Triclinic CrVOF5 from first principles

The starting structure is that of V2OF5 (P32), with the V on one of its sites replaced by Cr.

VASP relaxed the atoms and the lattice in PBE+U, with PBE PAW potentials (O, F, V_pv, Cr_pv), a 520 eV cutoff, Gaussian smearing of 0.05 eV, U = 3.25 eV on V d, U = 3.7 eV on Cr d and 5×5×2 k-points along the computed cell's own vectors. r2SCAN was run once at that geometry, with no U, from the same starting spins. Its potential for Cr has the 3p shell in the core. The spins are collinear and spin–orbit coupling is left out, so no moment has an orbital part. An atom's moment is the part within a sphere round it, so the atoms' moments needn't add up to the cell's. In a test, such moments on V to Ni lay typically 0.2 to 0.4 μB from measured ordered moments. In a test, a search of spin orders like the one below ended with antiparallel spins for three in four known antiferromagnets, and with parallel ones for seven in eight ferromagnets.

Computing times, on virtual CPUs of a shared Intel Xeon server
Method | k-points | Work | Runs | Total CPU time
PBE+U (VASP) | 5×5×2 | 1 cell of 24 atoms, relaxed | 6 | 5.9 h
r2SCAN (VASP) | 5×5×2 | 1 cell of 24 atoms, fixed geometry | 1 | 2.9 h
A total includes any relaxation, mostly from another method's geometry, and further runs for band edges, spin states, other properties or references, whose cells and meshes can differ.

The relaxed crystal lies within 0.1 Å of the higher symmetry P32. In a test of crystals so near a higher symmetry, about one in twenty had stopped over 1 meV per atom short of its minimum. The PBE+U formation energy is against the pure elements, each relaxed by the same method but with no U on V or Cr. It includes the fitted corrections of Wang et al. (2021) that the Materials Project uses: −0.687 eV for each O, −0.462 eV for each F, −1.700 eV for each V and −1.999 eV for each Cr. In a test on known compounds, such values lay typically 0.05 eV per atom from measured enthalpies, and over 0.18 in one case of ten. It doesn't show whether the crystal is stable against other compounds.

The crystal is triclinic, P1 (No. 1), with a = 5.224 Å, b = 5.224 Å, c = 13.411 Å, α = 90.0°, β = 90.0°, γ = 120.0°. These and the sites are of the conventional cell, and the computed one has 24 atoms.

Element | Site | Position | Spin moment in PBE+U (μB) | Spin moment in r2SCAN (μB)
O | 1a | 0.9316, 0.3553, 0.2508 | −0.16 | −0.19
O | 1a | 0.4247, 0.0679, 0.5838 | 0.16 | 0.19
O | 1a | 0.6438, 0.5745, 0.9172 | −0.16 | −0.19
F | 1a | 0.3453, 0.9424, 0.2519 | 0.01 | 0.02
F | 1a | 0.0069, 0.2519, 0.5866 | −0.01 | −0.02
F | 1a | 0.2459, 0.9928, 0.9203 | 0.01 | 0.02
F | 1a | 0.0120, 0.0925, 0.0815 | 0.00 | 0.01
F | 1a | 0.0796, 0.9876, 0.4148 | −0.01 | −0.02
F | 1a | 0.7316, 0.3247, 0.7508 | 0.00 | 0.00
F | 1a | 0.3255, 0.7340, 0.7521 | −0.01 | 0.00
F | 1a | 0.5935, 0.2727, 0.0858 | 0.01 | 0.02
F | 1a | 0.2662, 0.5915, 0.4189 | 0.01 | 0.00
F | 1a | 0.9082, 0.9205, 0.7484 | 0.01 | 0.02
F | 1a | 0.7474, 0.7534, 0.2528 | 0.01 | 0.02
F | 1a | 0.0568, 0.4015, 0.9182 | 0.01 | 0.02
F | 1a | 0.5981, 0.6541, 0.5853 | −0.01 | −0.02
F | 1a | 0.4068, 0.6773, 0.0843 | 0.01 | 0.02
F | 1a | 0.6754, 0.4070, 0.4176 | 0.00 | 0.00
V | 1a | 0.3584, 0.3629, 0.9928 | 1.14 | 1.16
V | 1a | 0.0047, 0.6415, 0.3261 | 1.14 | 1.16
V | 1a | 0.6373, 0.9950, 0.6594 | −1.13 | −1.16
Cr | 1a | 0.3348, 0.3181, 0.5004 | −2.88 | −2.81
Cr | 1a | 0.6813, 0.0159, 0.1669 | 2.88 | 2.82
Cr | 1a | 0.9841, 0.6652, 0.8337 | 2.88 | 2.81

Property | Method and value
Net spin moment of the 24-atom cell | PBE+U gives 4.00 μB, r2SCAN gives 4.01 μB
Formation energy | PBE+U gives −2.962 eV/atom
Volume | PBE+U gives 13.21 Å³ per atom

In PBE+U the state given has antiparallel spins that don't cancel, and a gap at the computed k-points. Its spins started with sizes of 3 μB on V and 4 μB on Cr. The crystal was first relaxed from a start with parallel spins, and two other patterns of signs were then tried at that geometry. The lower lay 2 meV per atom of Cr or V below the first state, so it was relaxed in its turn and is the one given. The first had parallel spins, with a net moment of 12.00 μB for this cell. So small a difference leaves the true order open. The relaxation kept the symmetry of the atoms and their starting spins. Any distortions of under 0.02 Å were then averaged out. The crystal started in the space group P32 and ended in P1. That change may belong to this one state at 0 K, and need not be seen in a sample.